Relaxed structures: Nb2VN3

The amount of Ta in Nb2VN3 was varied, by putting it in place of one Nb atom (site 1 of 2) in cells of 36 and 12 atoms. In each cell the atoms and the lattice relaxed.

Nb2VN3 (P-6m2), relaxed in r2SCAN (VASP):
{"group": "P-6m2", "cell": {"a": 2.893, "c": 16.792}, "sites": [["N", "1c", "1/3", "2/3", 0], ["N", "1d", "1/3", "2/3", 0.5], ["N", "2h", "1/3", "2/3", 0.1723], ["N", "2h", "1/3", "2/3", 0.345], ["Nb", "2i", "2/3", "1/3", 0.0863], ["Nb", "2i", "2/3", "1/3", 0.259], ["V", "2i", "2/3", "1/3", 0.4227]]}

Nb2VN3 (P-6m2), relaxed in PBEsol (VASP):
{"group": "P-6m2", "cell": {"a": 2.874, "c": 16.675}, "sites": [["N", "1c", "1/3", "2/3", 0], ["N", "1d", "1/3", "2/3", 0.5], ["N", "2h", "1/3", "2/3", 0.1723], ["N", "2h", "1/3", "2/3", 0.3451], ["Nb", "2i", "2/3", "1/3", 0.0863], ["Nb", "2i", "2/3", "1/3", 0.259], ["V", "2i", "2/3", "1/3", 0.4227]]}

Ta substituting for Nb (site 1 of 2) in Nb2VN3 (P-6m2), 8.33% Ta, relaxed in r2SCAN (VASP):
{"group": "P31m", "cell": {"a": 5.01, "c": 16.794}, "sites": [["N", "3c", 0, 0.3307, 0.3448], ["N", "3c", 0, 0.3311, 0.1725], ["N", "3c", 0, 0.3334, 0.8277], ["N", "3c", 0, 0.3334, 0.655], ["N", "3c", 0, 0.3335, 0.5], ["N", "3c", 0, 0.3335, 0], ["Nb", "1a", 0, 0, 0.086], ["Nb", "1a", 0, 0, 0.741], ["Nb", "1a", 0, 0, 0.9136], ["Nb", "2b", "1/3", "2/3", 0.0864], ["Nb", "2b", "1/3", "2/3", 0.259], ["Nb", "2b", "1/3", "2/3", 0.741], ["Nb", "2b", "1/3", "2/3", 0.9137], ["Ta", "1a", 0, 0, 0.259], ["V", "1a", 0, 0, 0.423], ["V", "1a", 0, 0, 0.5773], ["V", "2b", "1/3", "2/3", 0.4227], ["V", "2b", "1/3", "2/3", 0.5773]]}

Ta substituting for Nb (site 1 of 2) in Nb2VN3 (P-6m2), 8.33% Ta, relaxed in PBEsol (VASP):
{"group": "P31m", "cell": {"a": 4.977, "c": 16.68}, "sites": [["N", "3c", 0, 0.3313, 0.345], ["N", "3c", 0, 0.3315, 0.1724], ["N", "3c", 0, 0.3334, 0.8276], ["N", "3c", 0, 0.3334, 0.6549], ["N", "3c", 0, 0.3335, 0.5], ["N", "3c", 0, 0.3335, 0.9999], ["Nb", "1a", 0, 0, 0.086], ["Nb", "1a", 0, 0, 0.741], ["Nb", "1a", 0, 0, 0.9136], ["Nb", "2b", "1/3", "2/3", 0.0863], ["Nb", "2b", "1/3", "2/3", 0.259], ["Nb", "2b", "1/3", "2/3", 0.741], ["Nb", "2b", "1/3", "2/3", 0.9137], ["Ta", "1a", 0, 0, 0.259], ["V", "1a", 0, 0, 0.423], ["V", "1a", 0, 0, 0.5774], ["V", "2b", "1/3", "2/3", 0.4227], ["V", "2b", "1/3", "2/3", 0.5773]]}

Ta substituting for Nb (site 1 of 2) in Nb2VN3 (P-6m2), 25% Ta, relaxed in r2SCAN (VASP):
12
Lattice="2.8917 0 0 -1.4459 2.5043 0 0 0 16.8024" pbc="T T T"
N 0 1.67 0.001
Nb 1.446 0.835 1.452
N 0 1.67 2.896
Nb 1.446 0.835 4.352
N 0 1.67 5.798
V 1.446 0.835 7.101
N 0 1.67 8.401
V 1.446 0.835 9.695
N 0 1.67 11.013
Ta 1.446 0.835 12.45
N 0 1.67 13.898
Nb 1.446 0.835 15.355

Ta substituting for Nb (site 1 of 2) in Nb2VN3 (P-6m2), 25% Ta, relaxed in PBEsol (VASP):
12
Lattice="2.8733 0 0 -1.4367 2.4884 0 0 0 16.6927" pbc="T T T"
N 0 1.659 0.003
Nb 1.437 0.829 1.444
N 0 1.659 2.878
Nb 1.437 0.829 4.324
N 0 1.659 5.76
V 1.437 0.829 7.054
N 0 1.659 8.344
V 1.437 0.829 9.631
N 0 1.659 10.935
Ta 1.437 0.829 12.369
N 0 1.659 13.812
Nb 1.437 0.829 15.257
